O2ClF (Cc)

The starting structure is a calculated one from the Alexandria database (agm002169632).

Method
We optimised the atoms and lattice with plane-wave HSE06+D3 in VASP, keeping the symmetry. We then ran TASK (VASP) on the result. For comparison we relaxed it with r2SCAN+D3(BJ) (VASP).

Computing times, on virtual CPUs of a shared Intel Xeon server
Method | k-points | One run
HSE06+D3 (VASP) | 3×3×3 | not given
r2SCAN+D3(BJ) (VASP) | 6×6×5 | not given
r2SCAN+D3(BJ) (GPAW) | 6×6×5 | 12 min on 2 CPUs
TASK (VASP) | 6×6×5 | not given
DD-RSH-CAM (VASP) | 4×4×3 | not given
HSE06+BSE (VASP) | 6×6×5 | not given
One run is the wall time to compute the 8-atom cell from scratch, at fixed geometry with those k-points, plus any analysis of its bands, orbitals and charges, which differs between methods. One run of DD-RSH-CAM (VASP) leaves out the run for its permittivity. Semilocal runs correct the energies, forces and stresses of HSE06+D3 (VASP) for a coarse k-mesh, and a single run's time leaves them out. The time of a method with +BSE in its name includes its semilocal bands and screening, but not the run whose gap it borrows.

HSE06+D3 (VASP): In tests on layered crystals, this functional mostly had a layer's own lattice within 1%, but put the layers 2 to 3% too far apart. TASK is a meta-GGA for band gaps, whose exchange depends strongly on the kinetic energy density, with LDA correlation. The HSE06+D3 k-mesh is coarse, which can put its gap about 0.05 eV off.

Structure
The crystal is monoclinic (Cc). Its primitive cell in extended XYZ format, in Å:
8
Lattice="4.4287 -2.542 0.0167 4.4287 2.542 0.0167 -3.0363 0 5.9635" pbc="T T T"
O 7.47 0.065 2.436
O 5.952 -0.065 5.418
O 0.381 -0.541 5.397
O 1.899 0.541 2.415
F 4.311 0.559 2.41
F 2.792 -0.559 5.392
Cl 1.392 -1.329 5.974
Cl 2.91 1.329 2.992

Stability
At 0 K, local-orbital PBEsol+D3 in the program SIESTA finds no imaginary vibration at the zone centre.

Properties
Property | HSE06+D3 | r2SCAN+D3(BJ) | TASK
Band gap (eV) | 5.85 | 4.00 | 4.92
Formation energy (eV/atom) | n/a | −0.313 | n/a
Volume per atom (Å³) | 16.82 | 15.25 | n/a
Harmonic-mean hole mass (m_e) | n/a | 3.61 | 4.32

In HSE06+D3 the gap is direct; the conduction edge is mainly Cl p and O p. In Quantum ESPRESSO, rev-vdW-DF2 gives a volume per atom of 16.35 Å³ (while in VASP it gives 15.75 Å³). The hybrid DD-RSH-CAM in the program VASP disagrees on the band gap, giving 9.49 eV. TASK in the program GPAW has no result, as it didn't converge within the allowed steps. The machine-learned potential SevenNet-0+D3(BJ) has no result, as it relaxes the crystal to another structure. Excitons were added by the Bethe-Salpeter equation (HSE06+BSE, in VASP), on PBEsol bands moved rigidly to the gap of HSE06+D3. In tests, such excitons' binding energies lay up to 35% above those of published calculations. The ions are held still. In a polar crystal their screening weakens the real binding, at times severalfold if it is well under 1 eV. HSE06's gap is often 1 to 3 eV too narrow in a wide-gap crystal, and about 1 eV in a thin film, which puts the excitons too low by as much, and an index up to 15% too high. In HSE06+BSE, the lowest direct exciton's binding energy is 4.09 eV and the lowest bright exciton's energy is 1.91 eV. The binding energy counts from the smallest direct gap, and that exciton is dark or weak.